Relaxed structures: UIrGa5

In UIrGa5, one Ga atom in 20 (12-fold site) was replaced by Al or Si. All runs used one cell of 28 atoms, in which the atoms and the lattice relaxed.

UIrGa5 (P4/mmm), relaxed in r2SCAN:
{"group": "P4/mmm", "cell": {"a": 4.31, "c": 6.678}, "sites": [["Ga", "1c", 0.5, 0.5, 0], ["Ga", "4i", 0, 0.5, 0.298], ["Ir", "1b", 0, 0, 0.5], ["U", "1a", 0, 0, 0]]}

UIrGa5 (P4/mmm), relaxed in r2SCAN+D3(BJ):
{"group": "P4/mmm", "cell": {"a": 4.288, "c": 6.649}, "sites": [["Ga", "1c", 0.5, 0.5, 0], ["Ga", "4i", 0, 0.5, 0.2975], ["Ir", "1b", 0, 0, 0.5], ["U", "1a", 0, 0, 0]]}

UIrGa5 (P4/mmm), relaxed in HSE06:
{"group": "P4/mmm", "cell": {"a": 4.307, "c": 6.644}, "sites": [["Ga", "1c", 0.5, 0.5, 0], ["Ga", "4i", 0, 0.5, 0.2975], ["Ir", "1b", 0, 0, 0.5], ["U", "1a", 0, 0, 0]]}

Al substituting for Ga (12-fold site) in UIrGa5 (P4/mmm), 1 in 20, relaxed in r2SCAN:
{"group": "I4/mmm", "cell": {"a": 8.625, "c": 13.339}, "sites": [["Al", "2a", 0, 0, 0], ["Ga", "2b", 0, 0, 0.5], ["Ga", "4c", 0, 0.5, 0], ["Ga", "16n", 0, 0.2477, 0.1482], ["Ga", "16n", 0, 0.251, 0.3504], ["Ir", "8f", 0.25, 0.25, 0.25], ["U", "8h", 0.249, 0.249, 0.5]]}

Al substituting for Ga (12-fold site) in UIrGa5 (P4/mmm), 1 in 20, relaxed in PBEsol:
{"group": "I4/mmm", "cell": {"a": 8.575, "c": 13.285}, "sites": [["Al", "2b", 0, 0, 0.5], ["Ga", "2a", 0, 0, 0], ["Ga", "4c", 0, 0.5, 0], ["Ga", "16n", 0, 0.2481, 0.3526], ["Ga", "16n", 0, 0.2508, 0.1486], ["Ir", "8f", 0.25, 0.25, 0.25], ["U", "8h", 0.249, 0.249, 0]]}

Al substituting for Ga (12-fold site) in UIrGa5 (P4/mmm), 1 in 20, relaxed in r2SCAN+D3(BJ):
{"group": "I4/mmm", "cell": {"a": 8.581, "c": 13.281}, "sites": [["Al", "2b", 0, 0, 0.5], ["Ga", "2a", 0, 0, 0], ["Ga", "4c", 0, 0.5, 0], ["Ga", "16n", 0, 0.2477, 0.352], ["Ga", "16n", 0, 0.2511, 0.1493], ["Ir", "8f", 0.25, 0.25, 0.25], ["U", "8h", 0.249, 0.249, 0]]}

Al substituting for Ga (12-fold site) in UIrGa5 (P4/mmm), 1 in 20, relaxed in HSE06:
{"group": "I4/mmm", "cell": {"a": 8.617, "c": 13.276}, "sites": [["Al", "2b", 0, 0, 0.5], ["Ga", "2a", 0, 0, 0], ["Ga", "4c", 0, 0.5, 0], ["Ga", "16n", 0, 0.2478, 0.3519], ["Ga", "16n", 0, 0.2508, 0.1493], ["Ir", "8f", 0.25, 0.25, 0.25], ["U", "8h", 0.249, 0.249, 0]]}

Si substituting for Ga (12-fold site) in UIrGa5 (P4/mmm), 1 in 20, relaxed in r2SCAN:
{"group": "I4/mmm", "cell": {"a": 8.584, "c": 13.395}, "sites": [["Ga", "2a", 0, 0, 0], ["Ga", "4c", 0, 0.5, 0], ["Ga", "16n", 0, 0.2492, 0.1472], ["Ga", "16n", 0, 0.251, 0.3493], ["Ir", "8f", 0.25, 0.25, 0.25], ["Si", "2b", 0, 0, 0.5], ["U", "8h", 0.2457, 0.2457, 0.5]]}

Si substituting for Ga (12-fold site) in UIrGa5 (P4/mmm), 1 in 20, relaxed in PBEsol:
{"group": "I4/mmm", "cell": {"a": 8.535, "c": 13.332}, "sites": [["Ga", "2b", 0, 0, 0.5], ["Ga", "4c", 0, 0.5, 0], ["Ga", "16n", 0, 0.2494, 0.3536], ["Ga", "16n", 0, 0.2506, 0.1496], ["Ir", "8f", 0.25, 0.25, 0.25], ["Si", "2a", 0, 0, 0], ["U", "8h", 0.246, 0.246, 0]]}

Si substituting for Ga (12-fold site) in UIrGa5 (P4/mmm), 1 in 20, relaxed in r2SCAN+D3(BJ):
{"group": "I4/mmm", "cell": {"a": 8.539, "c": 13.342}, "sites": [["Ga", "2b", 0, 0, 0.5], ["Ga", "4c", 0, 0.5, 0], ["Ga", "16n", 0, 0.2492, 0.353], ["Ga", "16n", 0, 0.251, 0.1504], ["Ir", "8f", 0.25, 0.25, 0.25], ["Si", "2a", 0, 0, 0], ["U", "8h", 0.2459, 0.2459, 0]]}

Si substituting for Ga (12-fold site) in UIrGa5 (P4/mmm), 1 in 20, relaxed in HSE06:
{"group": "I4/mmm", "cell": {"a": 8.57, "c": 13.345}, "sites": [["Ga", "2a", 0, 0, 0], ["Ga", "4c", 0, 0.5, 0], ["Ga", "16n", 0, 0.2491, 0.147], ["Ga", "16n", 0, 0.2511, 0.3494], ["Ir", "8f", 0.25, 0.25, 0.25], ["Si", "2b", 0, 0, 0.5], ["U", "8h", 0.246, 0.246, 0.5]]}
